Relaxed structures from a DFT study of InGaZnO4 (R3m) with W on 11.1% of the Ga sites (1.4×10²¹ cm⁻³); crystal with Ga and Zn in separate layers, periodic array of neutral dopants, at the undoped r2SCAN lattice

They can include metastable forms, forms that only their symmetry keeps from distorting, and reference structures, such as a clean host or a free molecule. Many lattices were held, and may come from another functional.

A doped cell (8 Ga, 9 In, 36 O, 1 W and 9 Zn atoms, net moment 1.9 μB), relaxed in r2SCAN on the undoped crystal's lattice:
63
Lattice="-4.966 8.6013 0 9.932 0 0 4.966 -0.9557 -8.5883" pbc="T T T"
Zn 6.622 1.913 -8.583
O 9.948 3.831 -8.05
O 1.648 6.667 -8.055
O 8.196 6.728 -8.073
O 4.974 0.919 -8.011
O 8.287 0.959 -8.033
O 11.573 0.97 -8.012
O 3.342 3.802 -8.047
O 6.661 3.839 -8.018
O 4.952 6.694 -8.018
Ga 4.971 0.915 -6.063
Ga 8.265 0.968 -6.067
O 3.331 1.911 -6.083
O 6.613 1.919 -6.08
O 9.903 1.958 -6.071
Ga 3.345 3.8 -6.063
Ga 6.665 3.843 -6.066
Ga 9.975 3.846 -6.059
O 1.703 4.748 -6.094
O 4.977 4.756 -6.083
O 8.383 4.844 -6.098
Ga 1.654 6.638 -6.064
Ga 4.835 6.637 -6.054
W 8.012 6.834 -6.076
O -0.01 7.521 -6.097
O 3.256 7.65 -6.084
Ga 11.564 1.099 -6.046
O 6.421 7.765 -6.048
O 4.962 0.914 -4.136
O 1.651 0.958 -4.102
O 8.288 0.952 -4.122
O 0.008 3.841 -4.094
O 3.323 3.813 -4.104
O 6.667 3.848 -4.133
O -1.706 6.711 -4.098
O 1.643 6.67 -4.107
O 4.965 6.691 -4.115
In 6.627 1.916 -3.089
In 3.298 7.642 -3.059
In 3.314 1.909 -3.034
In 9.929 1.923 -3.032
In 1.666 4.771 -3.023
In 4.976 4.775 -3.049
In 8.287 4.764 -2.989
In 0.003 7.641 -3.028
In 6.582 7.666 -2.942
O 3.313 -0.001 -1.974
O 6.615 0.014 -2.016
O 9.892 0.009 -1.966
O 8.267 2.847 -1.971
O 1.657 2.863 -1.96
O 4.988 2.856 -2.004
O -0.002 5.748 -1.972
O 3.323 5.742 -1.988
O 6.623 5.73 -1.98
Zn 6.51 0.072 -0.105
Zn 3.288 0.008 -0.007
Zn 8.287 2.845 -0.009
Zn 4.957 2.886 -0.038
Zn -3.279 5.707 -0.012
Zn 0.02 5.731 -0.005
Zn 3.337 5.718 -0.043
Zn 4.977 8.589 -0.017

A doped cell (8 Ga, 9 In, 36 O, 1 W and 9 Zn atoms, net moment 2 μB), relaxed in r2SCAN on the undoped crystal's lattice:
63
Lattice="-4.966 8.6013 0 9.932 0 0 4.966 -0.9557 -8.5883" pbc="T T T"
Zn 8.277 -0.945 -8.586
Zn 4.973 4.776 -8.586
Zn 11.58 4.775 -8.587
O 8.276 6.686 -8.149
O 4.973 0.948 -8.018
O 11.58 0.948 -8.018
O 8.277 0.966 -8.029
O 3.311 3.821 -8.04
O 6.636 3.821 -8.018
O 9.917 3.821 -8.019
O 1.646 6.697 -8.021
O 4.975 6.697 -8.02
Ga 4.973 1.003 -6.058
Ga 8.277 0.96 -6.064
Ga 11.582 1.003 -6.058
O 3.311 1.917 -6.095
O 6.627 1.91 -6.069
O 9.928 1.909 -6.069
Ga 3.311 3.82 -6.067
Ga 6.589 3.795 -6.059
Ga 9.966 3.794 -6.06
O 1.661 4.773 -6.087
O 4.962 4.773 -6.087
O 8.278 4.765 -6.08
Ga 1.697 6.672 -6.062
Ga 4.925 6.672 -6.061
W 8.277 6.688 -6.067
O 0.011 7.653 -6.078
O 3.311 7.654 -6.086
O 6.611 7.653 -6.079
O 1.664 0.943 -4.121
O 4.957 0.943 -4.121
O 8.276 0.957 -4.119
O -0.018 3.837 -4.119
O 3.31 3.815 -4.12
O 6.639 3.837 -4.118
O 1.64 6.694 -4.126
O 4.981 6.694 -4.125
O -1.656 6.683 -4.018
In 6.621 1.915 -3.056
In 9.932 1.916 -3.056
In 1.652 4.775 -3.053
In 4.968 4.775 -3.052
In 3.31 7.646 -3.057
In 3.31 1.912 -3.032
In 8.276 4.763 -2.956
In 0.008 7.651 -2.986
In 6.612 7.651 -2.986
O 3.31 0.013 -1.957
O 6.628 0.01 -2.001
O 9.924 0.01 -2.001
O 8.276 2.845 -1.968
O 1.648 2.867 -1.987
O 4.973 2.867 -1.987
O 0.022 5.729 -1.958
O 3.31 5.732 -2.018
O 6.599 5.729 -1.958
Zn 0.024 0.019 -0.06
Zn 6.597 0.019 -0.06
Zn 3.311 5.699 -0.076
Zn 1.657 2.867 -0.026
Zn 4.964 2.867 -0.026
Zn 8.277 2.858 -0.005
